Crystal record: LaYbTi2O6 (P4/mmm)

This crystal was built from LaYTi2O6 (P4/mmm; itself made from LaTiO3 by substitution) by replacing Y by Yb.

Structure relaxed by PBE in the program VASP. Relaxed separately: the machine-learned potential MACE-MPA-0.

Computing times, on virtual CPUs of a shared server
Method | k-points | One run
PBE (VASP) | 8×8×4 | 92 s on 4 CPUs
r2SCAN (VASP) | 8×8×4 | 4.4 min on 2 CPUs
MACE-MPA-0 | n/a | under 1 s on 1 CPU
One run is the wall time to compute the 10-atom cell from scratch, at fixed geometry with those k-points, plus any analysis of its bands, orbitals and charges, which differs between methods.

A machine-learned potential finds that this structure, once disturbed, distorts and gains at least 209 meV per atom. The density of states is a broadened average over interpolated bands, and can be 20% or more from the value at the Fermi level itself. PBE: The 4f electrons are frozen in the core as in Yb2+ and Lu3+, so there are no 4f levels or moments; without U the 4f levels lie too near the Fermi level. PBE (VASP): With the Yb_2 pseudopotential, volumes can be far from those in all-electron runs with the same functional: YbO's is 5% smaller and YbF2's over 10% smaller, while YbS's is 4% larger.

Property | PBE | MACE-MPA-0
Formation energy (eV/atom) | −3.253 | −3.402
Volume per atom (Å³) | 11.91 | 11.85
Bulk modulus (GPa) | n/a | 184
Density of states at E_F (states/eV per atom) | 0.26 | n/a

It has no band gap in PBE, and the states at the Fermi level are mainly Ti d.

At 0 K, MACE-MPA-0 finds it unstable, with imaginary vibration at the zone centre (down to 121i cm⁻¹).

data_LaYbTi2O6
_symmetry_space_group_name_H-M 'P4/mmm'
_symmetry_Int_Tables_number 123
_cell_length_a 3.905
_cell_length_b 3.905
_cell_length_c 7.808
_cell_angle_alpha 90
_cell_angle_beta 90
_cell_angle_gamma 90
loop_
_atom_site_label
_atom_site_fract_x
_atom_site_fract_y
_atom_site_fract_z
O1 0 0.5 0.2517
O2 0.5 0.5 0
O3 0.5 0.5 0.5
Ti1 0.5 0.5 0.2443
Yb1 0 0 0
La1 0 0 0.5